Relaxed structures: Hg4S2SeTe

In Hg4S2SeTe, one Se atom in 4 was replaced by Cl, As or I. All runs used one cell of 32 atoms, in which the atoms and the lattice relaxed.

Hg4S2SeTe (Pmm2), relaxed in r2SCAN:
{"group": "Pmm2", "cell": {"a": 4.351, "b": 8.701, "c": 6.152}, "sites": [["Hg", "1c", 0.5, 0, 0.25], ["Hg", "1d", 0.5, 0.5, 0.2095], ["Hg", "2g", 0, 0.2417, 0.77], ["S", "2h", 0.5, 0.2421, 0.0004], ["Se", "1a", 0, 0, 0.5012], ["Te", "1b", 0, 0.5, 0.4986]]}

Cl substituting for Se in Hg4S2SeTe (Pmm2), 1 in 4, relaxed in r2SCAN:
{"group": "Fmm2", "cell": {"a": 17.385, "b": 17.489, "c": 12.41}, "sites": [["Cl", "4a", 0, 0, 0.7487], ["Hg", "8c", 0, 0.1267, 0.1311], ["Hg", "8c", 0, 0.1369, 0.61], ["Hg", "8d", 0.1234, 0, 0.3796], ["Hg", "8d", 0.1274, 0, 0.8991], ["Hg", "16e", 0.1227, 0.2497, 0.3858], ["Hg", "16e", 0.249, 0.1257, 0.1052], ["S", "16e", 0.1193, 0.1259, 0.0015], ["S", "16e", 0.1224, 0.1237, 0.4981], ["Se", "4a", 0, 0, 0.251], ["Se", "8c", 0, 0.2476, 0.7535], ["Te", "8b", 0.25, 0.25, 0.2482], ["Te", "8d", 0.2457, 0, 0.7473]]}

Cl substituting for Se in Hg4S2SeTe (Pmm2), 1 in 4, relaxed in PBEsol:
{"group": "Fmm2", "cell": {"a": 17.224, "b": 17.312, "c": 12.304}, "sites": [["Cl", "4a", 0, 0, 0.7487], ["Hg", "8c", 0, 0.1263, 0.1295], ["Hg", "8c", 0, 0.1359, 0.611], ["Hg", "8d", 0.1229, 0, 0.3807], ["Hg", "8d", 0.1272, 0, 0.8976], ["Hg", "16e", 0.1222, 0.2496, 0.386], ["Hg", "16e", 0.2489, 0.1258, 0.1054], ["S", "16e", 0.1195, 0.1259, 0.0012], ["S", "16e", 0.1226, 0.1237, 0.4985], ["Se", "4a", 0, 0, 0.251], ["Se", "8c", 0, 0.248, 0.7532], ["Te", "8b", 0.25, 0.25, 0.2486], ["Te", "8d", 0.2464, 0, 0.7473]]}

As substituting for Se in Hg4S2SeTe (Pmm2), 1 in 4, relaxed in r2SCAN:
{"group": "Fmm2", "cell": {"a": 17.382, "b": 17.396, "c": 12.276}, "sites": [["As", "4a", 0, 0, 0.7519], ["Hg", "8c", 0, 0.119, 0.6316], ["Hg", "8c", 0, 0.1246, 0.1225], ["Hg", "8d", 0.1158, 0, 0.8803], ["Hg", "8d", 0.1196, 0, 0.3874], ["Hg", "16e", 0.1198, 0.2488, 0.8845], ["Hg", "16e", 0.2482, 0.1243, 0.6046], ["S", "16e", 0.1206, 0.1259, 0.4995], ["S", "16e", 0.1225, 0.1247, 0.0007], ["Se", "4a", 0, 0, 0.2498], ["Se", "8c", 0, 0.2492, 0.2487], ["Te", "8b", 0.25, 0.25, 0.2493], ["Te", "8d", 0.2492, 0, 0.2507]]}

As substituting for Se in Hg4S2SeTe (Pmm2), 1 in 4, relaxed in PBEsol:
{"group": "Fmm2", "cell": {"a": 17.219, "b": 17.226, "c": 12.183}, "sites": [["As", "4a", 0, 0, 0.7514], ["Hg", "8c", 0, 0.1196, 0.6298], ["Hg", "8c", 0, 0.1249, 0.1224], ["Hg", "8d", 0.1159, 0, 0.8813], ["Hg", "8d", 0.1198, 0, 0.387], ["Hg", "16e", 0.1198, 0.249, 0.8848], ["Hg", "16e", 0.2485, 0.1244, 0.6049], ["S", "16e", 0.1208, 0.1258, 0.4995], ["S", "16e", 0.1225, 0.1247, 0.0007], ["Se", "4a", 0, 0, 0.2498], ["Se", "8c", 0, 0.2495, 0.2489], ["Te", "8b", 0.25, 0.25, 0.2495], ["Te", "8d", 0.2496, 0, 0.2508]]}

I substituting for Se in Hg4S2SeTe (Pmm2), 1 in 4, relaxed in r2SCAN:
{"group": "Fmm2", "cell": {"a": 17.505, "b": 17.588, "c": 12.442}, "sites": [["Hg", "8c", 0, 0.1242, 0.1279], ["Hg", "8c", 0, 0.1442, 0.6035], ["Hg", "8d", 0.1206, 0, 0.3825], ["Hg", "8d", 0.1359, 0, 0.9065], ["Hg", "16e", 0.1224, 0.2462, 0.8834], ["Hg", "16e", 0.2465, 0.1258, 0.6076], ["I", "4a", 0, 0, 0.7473], ["S", "16e", 0.1221, 0.1261, 0.0049], ["S", "16e", 0.1223, 0.126, 0.4947], ["Se", "4a", 0, 0, 0.2507], ["Se", "8c", 0, 0.2493, 0.2522], ["Te", "8b", 0.25, 0.25, 0.2485], ["Te", "8d", 0.2494, 0, 0.7487]]}

I substituting for Se in Hg4S2SeTe (Pmm2), 1 in 4, relaxed in PBEsol:
{"group": "Fmm2", "cell": {"a": 17.331, "b": 17.403, "c": 12.338}, "sites": [["Hg", "8c", 0, 0.1243, 0.127], ["Hg", "8c", 0, 0.1422, 0.6049], ["Hg", "8d", 0.1207, 0, 0.3826], ["Hg", "8d", 0.1346, 0, 0.905], ["Hg", "16e", 0.122, 0.2471, 0.8838], ["Hg", "16e", 0.2473, 0.1259, 0.6075], ["I", "4a", 0, 0, 0.7477], ["S", "16e", 0.122, 0.1263, 0.0045], ["S", "16e", 0.1226, 0.1257, 0.4952], ["Se", "4a", 0, 0, 0.2506], ["Se", "8c", 0, 0.2494, 0.252], ["Te", "8b", 0.25, 0.25, 0.2489], ["Te", "8d", 0.2493, 0, 0.7485]]}
